CdNiTiTe4 (R3m)

The starting structure is that of MnBi2Te4 (R-3m), with Mn replaced by Ni and Bi replaced by equal parts of Cd and Ti in one ordered arrangement.

The geometry is from rev-vdW-DF2 (VASP, 450 eV cutoff) under symmetry constraints.

Computing times, on virtual CPUs of a shared server
Method | k-points | One run
rev-vdW-DF2 (VASP) | 11×11×11 | 2.6 min on 6 CPUs
One run is the wall time to compute the 7-atom cell from scratch, at fixed geometry with those k-points, plus any analysis of its bands, orbitals and charges, which differs between methods.

The density of states is a broadened average over interpolated bands, and can be 20% or more from the value at the Fermi level itself. The properties listed below are for a state with no moment on Ni. The k-mesh alone can make changes of about 3% in the density of states, so its trend here is hardly resolved.

Method | Formation energy (eV/atom) | Volume per atom (Å³) | Density of states at E_F (states/eV per atom)
rev-vdW-DF2 | −0.264 | 24.70 | 0.77

It has no band gap in rev-vdW-DF2, and the states at the Fermi level are mainly Ni d, Ti d and Te p.

The crystal is trigonal (R3m). Its primitive cell in fractional coordinates:
a, b, c = 3.808, 3.808, 13.939 Å; α, β, γ = 90°, 97.85°, 120°
Ti 0.8368 0.4184 0.2552
Ni 0.0011 0.0005 0.0016
Cd 0.1611 0.5805 0.7416
Te 0.7357 0.8679 0.6036
Te 0.2495 0.1248 0.3743
Te 0.4139 0.7069 0.1208
Te 0.602 0.301 0.9029